MoAgGa2 (P4/mmm)

This crystal was modelled from NbAgGa2 (P4/mmm) by replacing Nb by Mo.

r2SCAN: meta-GGA DFT (our DFT code), gave the structure
HSE06: hybrid DFT (our DFT code), relaxed for itself

Computing times, on virtual CPUs of a shared AMD EPYC server
Method | k-points | One run
r2SCAN (our DFT code) | 8×8×9 | 32 s on 1 CPU
SCAN (GPAW) | 8×8×9 | not given
HSE06 (our DFT code) | 7×7×7 | 41 s on 2 CPUs
PBEsol+DMFT (w2dynamics) | 18×14×14 | not given
One run is the wall time to compute the 4-atom cell from scratch, at fixed geometry with those k-points, plus any analysis of its bands, orbitals and charges, which differs between methods. DMFT's k-points and times are for primitive cells, which can have fewer atoms, and one run covers its bands and all the iterations of its loop.

The plasma energy is the unscreened one, from the bands' slopes on the Fermi surface, which was sampled on a fine grid of its own, and not on the k-mesh. It is not the plasmon's energy, which is shifted by transitions between bands. Among metals that have been measured, Drude fits to optical data mostly come within 10% of such values for simple and noble metals. They are up to about 40% lower for transition metals and their compounds, and lower still for strongly correlated ones. The mean over directions is a root mean square. The resistivity is only the part that phonons cause in a perfect, ordered crystal, by the Boltzmann equation with harmonic phonons and no thermal expansion. In tests, half of 74 compounds measured 1.1 to 2 times r2SCAN's value, or 1.2 to 2.1 times PBEsol's, in part from their defects. A quarter measured more, carbides often several times as much, and a few about a third less than was computed. The mean over directions is the inverse of the mean conductivity, and is near a polycrystal's value. HSE06 tends to make a metal's bands too wide and its moments too large, so a GGA is often nearer to measurement.

The crystal is tetragonal (P4/mmm). Its primitive cell in POSCAR format:
MoAgGa2
1.0
4.2064 0 0
0 4.2064 0
0 0 3.4738
Ga Mo Ag
2 1 1
Direct
0 0.5 0.5
0.5 0 0.5
0 0 0
0.5 0.5 0

Method | Formation energy (eV/atom) | Volume per atom (Å³) | Resistivity from phonons at 300 K (mean over directions), in μΩ cm | Drude plasma energy (mean over directions), in eV
r2SCAN | 0.054 | 15.37 | 24.2 | 5.02
HSE06 | 0.055 | 15.38 | n/a | n/a

It has no band gap in r2SCAN, and the states at the Fermi level are mainly Mo d. It has none in HSE06 either. Dynamical mean-field theory (PBEsol+DMFT in w2dynamics; U = 3.2 eV and J = 0.53 eV on Mo d) describes the paramagnet at 600 K. Such results depend on U and J. The paramagnet is a Fermi liquid. It has a mass enhancement of 1.2 and no large unscreened d moment.

At 0 K, r2SCAN finds no imaginary vibration in a supercell of 144 atoms. In r2SCAN it is unstable against its elements.